Computed properties of FeCoSb4 (Fdd2)

The starting structure is that of FeSb2 (Pnnm), with 1/2 of the Fe replaced by Co in one ordered arrangement.

How was it computed?
VASP relaxed the cell in PBE, with PBE PAW potentials (Fe, Co, Sb), a 500 eV cutoff, Gaussian smearing of 0.1 eV. That geometry also served for PBEsol (Quantum ESPRESSO). A copy was also relaxed with the machine-learned potential PET-OMat-S.

Computing times, on virtual CPUs of a shared server
Method | k-points | One run
PBE (VASP) | 7×7×7 | not given
PBEsol (Quantum ESPRESSO) | 7×7×7 | 14 min on 16 CPUs
PET-OMat-S | n/a | under 1 s on 1 CPU
One run is the wall time to compute the 12-atom cell from scratch, at fixed geometry with those k-points, plus any analysis of its bands, orbitals and charges, which differs between methods.

The density of states is a broadened average over interpolated bands, and can be 20% or more from the value at the Fermi level itself. Bulk FeCoSb4 was computed with parallel spins. At its relaxed geometry under PBE, one antiparallel start ends within 15 meV per magnetic atom, so the true order is left open.

Where are the atoms?
{"space_group": "Fdd2 (No. 43)", "abc_angstrom": [11.527, 12.983, 6.538], "angles": [90, 90, 90], "sites": [["Fe", "8a", 0, 0, 0.7496], ["Co", "8a", 0, 0, 0.2506], ["Sb", "16b", 0.097, 0.1782, 0.2491], ["Sb", "16b", 0.347, 0.073, 0.0008]]}

What is known of its stability?
At 0 K, PET-OMat-S finds no imaginary vibration in a supercell of 24 atoms.

What does the calculation predict?
Formation energy (eV/atom): PBE gives −0.104, PET-OMat-S gives −0.090
Spin moment per atom (μB): PBE gives 0.16, PBEsol gives 0.16
Volume per atom (Å³): PBE gives 20.39, PET-OMat-S gives 20.45
Bulk modulus (GPa): PET-OMat-S gives 93
Density of states within 0.4 eV of E_F (states/eV per atom): PBE gives 0.41, PBEsol gives 0.46

It has no band gap in PBE, and the states at the Fermi level are mainly Fe d and Co d.